Relaxed structures: Rb2PbO3

Films of Rb2PbO3 were cut with (100) or (110) faces. Each has the bulk's composition, and bare surfaces. The in-plane lattice was held at the bulk's, and all atoms relaxed.

Rb2PbO3 (Pnma), relaxed in HSE06:
{"group": "Pnma", "cell": {"a": 6.044, "b": 10.969, "c": 7.414}, "sites": [["O", "4c", 0.1608, 0.75, 0.8919], ["O", "8d", 0.009, 0.1227, 0.7285], ["Pb", "4c", 0.2319, 0.75, 0.158], ["Rb", "8d", 0.2356, 0.0873, 0.1097]]}

The (100) surface of Rb2PbO3 (Pnma), 9.1 Å film, relaxed in HSE06:
36
Lattice="10.9698 0 0 0 7.4134 0 0 0 21.8901" pbc="T T F"
O 8.227 6.188 4.666
Pb 8.227 5.697 6.525
Rb 0.783 7.132 6.464
Rb 4.702 7.132 6.464
O 1.122 1.829 7.955
O 4.363 1.829 7.955
O 6.813 5.67 7.965
O 9.642 5.67 7.965
O 2.742 6.481 8.422
Pb 2.742 1.075 8.999
Rb 0.921 4.333 9.159
Rb 4.564 4.333 9.159
Rb 6.433 1.012 9.555
Rb 10.022 1.012 9.555
Pb 8.227 5.089 9.766
O 8.227 3.092 9.905
O 1.348 1.457 10.868
O 4.136 1.457 10.868
O 6.833 5.957 11.022
O 9.621 5.957 11.022
O 2.742 4.321 11.985
Pb 2.742 2.324 12.124
Rb 0.948 6.402 12.335
Rb 4.537 6.402 12.335
Rb 6.406 3.081 12.731
Rb 10.049 3.081 12.731
Pb 8.227 6.338 12.891
O 8.227 0.932 13.468
O 1.328 1.744 13.925
O 4.157 1.744 13.925
O 6.607 5.585 13.935
O 9.848 5.585 13.935
Rb 6.268 0.282 15.426
Rb 10.187 0.282 15.426
Pb 2.742 1.716 15.365
O 2.742 1.225 17.224

The (100) surface of Rb2PbO3 (Pnma), 9.1 Å film, relaxed in PBEsol:
36
Lattice="10.8889 0 0 0 7.3045 0 0 0 21.8901" pbc="T T F"
O 8.167 6.271 4.724
Pb 8.167 5.612 6.548
Rb 0.758 6.978 6.458
Rb 4.687 6.978 6.458
O 1.079 1.799 7.926
O 4.365 1.799 7.926
O 6.727 5.56 8.003
O 9.606 5.56 8.003
O 2.722 6.33 8.359
Pb 2.722 1.044 8.969
Rb 0.93 4.261 9.218
Rb 4.515 4.261 9.218
Rb 6.396 0.959 9.527
Rb 9.937 0.959 9.527
Pb 8.167 4.981 9.791
O 8.167 2.973 10.031
O 1.303 1.451 10.835
O 4.142 1.451 10.835
O 6.747 5.854 11.055
O 9.586 5.854 11.055
O 2.722 4.331 11.859
Pb 2.722 2.323 12.099
Rb 0.952 6.345 12.363
Rb 4.492 6.345 12.363
Rb 6.374 3.044 12.672
Rb 9.959 3.044 12.672
Pb 8.167 6.261 12.921
O 8.167 0.975 13.531
O 1.283 1.744 13.888
O 4.162 1.744 13.888
O 6.524 5.506 13.964
O 9.81 5.506 13.964
Pb 2.722 1.693 15.342
Rb 6.202 0.326 15.432
Rb 10.131 0.326 15.432
O 2.722 1.034 17.166

The (100) surface of Rb2PbO3 (Pnma), 9.1 Å film, relaxed in r2SCAN:
36
Lattice="10.9067 0 0 0 7.3956 0 0 0 21.8901" pbc="T T F"
O 8.18 6.355 4.702
Pb 8.18 5.686 6.523
Rb 0.767 7.053 6.456
Rb 4.686 7.053 6.456
O 1.087 1.819 7.924
O 4.366 1.819 7.924
O 6.747 5.633 7.974
O 9.613 5.633 7.974
O 2.727 6.445 8.446
Pb 2.727 1.085 8.977
Rb 0.916 4.311 9.245
Rb 4.537 4.311 9.245
Rb 6.41 0.952 9.536
Rb 9.95 0.952 9.536
Pb 8.18 5.032 9.768
O 8.18 3.023 9.961
O 1.307 1.513 10.856
O 4.147 1.513 10.856
O 6.76 5.883 11.035
O 9.6 5.883 11.035
O 2.727 4.372 11.929
Pb 2.727 2.363 12.122
Rb 0.957 6.444 12.354
Rb 4.496 6.444 12.354
Rb 6.369 3.085 12.645
Rb 9.991 3.085 12.645
Pb 8.18 6.311 12.913
O 8.18 0.95 13.444
O 1.293 1.763 13.916
O 4.16 1.763 13.916
O 6.54 5.577 13.966
O 9.82 5.577 13.966
Rb 6.22 0.342 15.434
Rb 10.14 0.342 15.434
Pb 2.727 1.71 15.367
O 2.727 1.04 17.188

The (110) surface of Rb2PbO3 (Pnma), 7.9 Å film, relaxed in HSE06:
36
Lattice="7.4134 0 0 0 12.5244 0 0 0 20.1998" pbc="T T F"
Rb 4.951 0.39 6.074
Rb 2.866 6.594 6.674
O 2.249 9.262 6.798
O 5.243 2.894 7.039
O 6.845 11.52 7.261
Pb 1.327 10.901 7.494
O 0.797 4.854 7.692
Pb 6.238 4.478 7.772
Rb 2.563 2.756 7.901
O 5.3 6.35 7.902
O 2.735 12.438 7.866
Rb 4.713 9.692 8.356
Rb 0.535 7.7 8.702
Rb 6.357 1.085 9.341
O 1.472 10.556 9.634
O 2.806 6.705 9.789
O 5.737 4.36 9.891
Pb 4.731 6.225 10.073
Pb 2.683 12.224 10.126
O 1.676 1.565 10.308
O 4.607 11.744 10.411
O 5.942 7.893 10.565
Rb 1.057 4.84 10.858
Rb 6.878 10.749 11.497
Rb 2.701 8.758 11.844
Rb 4.851 3.169 12.299
O 4.678 6.012 12.334
O 2.113 12.099 12.298
Pb 1.176 1.447 12.428
O 6.617 1.071 12.508
Pb 6.086 7.548 12.705
O 0.568 6.929 12.939
O 2.17 3.03 13.161
O 5.164 9.187 13.402
Rb 4.548 11.856 13.526
Rb 2.463 5.535 14.126

The (110) surface of Rb2PbO3 (Pnma), 7.9 Å film, relaxed in PBEsol:
36
Lattice="7.3045 0 0 0 12.4621 0 0 0 20.1998" pbc="T T F"
Rb 4.853 0.355 6.082
Rb 2.832 6.583 6.685
O 2.243 9.209 6.79
O 5.218 2.804 7.009
O 6.684 11.444 7.318
Pb 1.301 10.841 7.517
Pb 6.193 4.418 7.748
O 0.866 4.85 7.697
O 5.254 6.32 7.877
O 2.712 12.414 7.895
Rb 2.603 2.777 7.973
Rb 4.624 9.654 8.422
Rb 0.509 7.666 8.679
Rb 6.274 1.073 9.339
O 2.727 6.683 9.733
O 1.469 10.454 9.662
O 5.647 4.261 9.871
Pb 4.66 6.175 10.043
Pb 2.644 12.183 10.157
O 1.658 1.634 10.329
O 5.835 7.904 10.537
O 4.578 11.675 10.466
Rb 1.031 4.823 10.86
Rb 6.795 10.691 11.521
Rb 2.68 8.703 11.778
Rb 4.702 3.118 12.226
O 4.592 5.944 12.305
O 2.051 12.038 12.323
O 6.438 1.046 12.503
Pb 1.111 1.478 12.452
Pb 6.004 7.516 12.682
O 0.621 6.913 12.881
O 2.086 3.092 13.191
O 5.062 9.149 13.41
Rb 4.472 11.775 13.514
Rb 2.451 5.541 14.117

The (110) surface of Rb2PbO3 (Pnma), 7.9 Å film, relaxed in r2SCAN:
36
Lattice="7.3956 0 0 0 12.4774 0 0 0 20.1998" pbc="T T F"
Rb 4.892 0.338 6.09
Rb 2.868 6.582 6.675
O 2.277 9.245 6.781
O 5.275 2.846 6.971
O 6.787 11.449 7.341
Pb 1.32 10.865 7.512
Pb 6.262 4.442 7.724
O 0.843 4.866 7.703
O 5.323 6.34 7.881
O 2.712 12.447 7.898
Rb 2.656 2.825 7.994
Rb 4.682 9.639 8.417
Rb 0.526 7.683 8.702
Rb 6.366 1.103 9.341
O 2.786 6.656 9.737
O 1.508 10.477 9.652
O 5.704 4.263 9.841
Pb 4.723 6.173 10.044
Pb 2.672 12.207 10.155
O 1.691 1.64 10.359
O 5.887 7.903 10.547
O 4.61 11.724 10.463
Rb 1.03 4.799 10.859
Rb 6.87 10.697 11.498
Rb 2.714 8.741 11.783
Rb 4.739 3.078 12.206
O 4.684 5.933 12.302
O 2.072 12.041 12.319
O 6.553 1.037 12.497
Pb 1.134 1.46 12.476
Pb 6.076 7.515 12.688
O 0.609 6.931 12.859
O 2.12 3.057 13.229
O 5.119 9.135 13.419
Rb 4.527 11.798 13.525
Rb 2.503 5.565 14.11
